VRu3 (Pm-3m)

This crystal was derived from VCo3 (Pm-3m) by replacing Co by Ru.

The geometry is from r2SCAN (VASP, 500 eV cutoff) under symmetry constraints. Single-point runs followed with the hybrid HSE06 (VASP). Values from PBEsol (VASP) and the machine-learned potential MACE-MPA-0 follow a separate relaxation.

Computing times, on virtual CPUs of a shared Intel Xeon server
Method | k-points | One run
r2SCAN (VASP) | 10×10×10 | not given
r2SCAN (GPAW) | 10×10×10 | 82 s on 4 CPUs
PBEsol (VASP) | 10×10×10 | not given
r2SCAN+SOC (VASP) | 10×10×10 | not given
rSCAN (GPAW) | 10×10×10 | 2.8 min on 2 CPUs
MS-B86bl (VASP) | 10×10×10 | not given
HSE06 (VASP) | 10×10×10 | not given
RPA@PBEsol (VASP) | n/a | not given
MACE-MPA-0 | n/a | under 1 s on 1 CPU
One run is the wall time to compute the 4-atom cell from scratch, at fixed geometry with those k-points, plus any analysis of its bands, orbitals and charges, which differs between methods. HSE06 (VASP) takes its exact exchange from every second k-point along each axis. The RPA's time for a cell covers about twenty starts of its program, on the primitive cell and several k-meshes, which count as one run.

The Fermi velocity is from interpolated bands, which at times puts it 10 to 20% too low. HSE06 tends to make a metal's bands too wide and its moments too large, so a GGA is often nearer to measurement. The density of states is a broadened average over interpolated bands, and can be 20% or more from the value at the Fermi level itself.

Cubic, Pm-3m (No. 221), with a = 3.780 Å
V 1a (0, 0, 0)
Ru 3c (0, 1/2, 1/2)

Property | Method and value
Formation energy (eV/atom) | r2SCAN gives −0.094, PBEsol gives −0.073, MACE-MPA-0 gives −0.072
Volume per atom (Å³) | r2SCAN gives 13.51, PBEsol gives 13.27, MACE-MPA-0 gives 13.79
Bulk modulus (GPa) | PBEsol gives 308, MACE-MPA-0 gives 262
Density of states at E_F (states/eV per atom) | r2SCAN gives 1.12, HSE06 gives 0.79, PBEsol gives 1.16
Shear modulus (GPa) | PBEsol gives 152, MACE-MPA-0 gives 113
Debye temperature from elasticity (K) | PBEsol gives 520, MACE-MPA-0 gives 451
Mean Fermi velocity (10⁵ m/s) | r2SCAN gives 4.6, HSE06 gives 6.5, PBEsol gives 4.5

It has no band gap in r2SCAN, and the states at the Fermi level are mainly Ru d. It has none in HSE06 either.

A sample of this composition has been made, with a cell that fits P63/mmc (quoted by Raub et al., 1963).

At 0 K, PBEsol finds no imaginary vibration at the zone centre. The RPA's numerical error is about 5 meV per atom in a crystal with a clear gap and 15 in one without (40 in a magnetic metal), or at times three times that, so it doesn't resolve smaller differences. In RPA@PBEsol (VASP), at the r2SCAN geometry and so with some strain energy, this crystal's formation energy from the elements is −0.094 eV/atom.